Computed properties of VNiGe (P63mc)

The starting structure is a calculated one from the Alexandria database (agm002029908).

Structure relaxed by PBEsol in a DFT program. Also run on that structure: the hybrid HSE06. Relaxed separately: r2SCAN.

Computing times, on virtual CPUs of a shared AMD EPYC server
Method | k-points | One run
PBEsol | 12×12×8 | 48 s on 2 CPUs
r2SCAN | 12×12×8 | 1.7 min on 1 CPU
HSE06 | 11×11×8 | 77 s on 16 CPUs
One run is the wall time to compute the 6-atom cell from scratch, at fixed geometry with those k-points, plus any analysis of its bands, orbitals and charges, which differs between methods.

HSE06 tends to make a metal's bands too wide and its moments too large, so a GGA is often nearer to measurement. The density of states is a broadened average over interpolated bands, and can be 20% or more from the value at the Fermi level itself. The spins were started parallel, and another order may lie lower. A review of the runs doubts the spin moment per atom and density of states from r2SCAN, as the run may have ended in a false, metastable or unconverged electronic or spin state.

data_VNiGe
_symmetry_space_group_name_H-M 'P63mc'
_symmetry_Int_Tables_number 186
_cell_length_a 4.03
_cell_length_b 4.03
_cell_length_c 5.295
_cell_angle_alpha 90
_cell_angle_beta 90
_cell_angle_gamma 120
loop_
_atom_site_label
_atom_site_fract_x
_atom_site_fract_y
_atom_site_fract_z
V1 0 0 0.001
Ni1 0.3333 0.6667 0.2756
Ge1 0.6667 0.3333 0.2464

Property | Method and value
Formation energy (eV/atom) | PBEsol gives −0.370
Spin moment per atom (μB) | PBEsol gives 0.05, HSE06 gives 0.81, r2SCAN gives 0.16
Volume per atom (Å³) | PBEsol gives 12.41
Bulk modulus (GPa) | PBEsol gives 171
Density of states at E_F (states/eV per atom) | PBEsol gives 1.01, HSE06 gives 0.28, r2SCAN gives 0.84
Shear modulus (GPa) | PBEsol gives 70
Debye temperature from elasticity (K) | PBEsol gives 424

It has no band gap in PBEsol, and the states at the Fermi level are mainly V d and Ni d. It has none in HSE06 either.

The machine-learned potential PET-OMat-S relaxes the crystal into a higher symmetry, or very nearly so.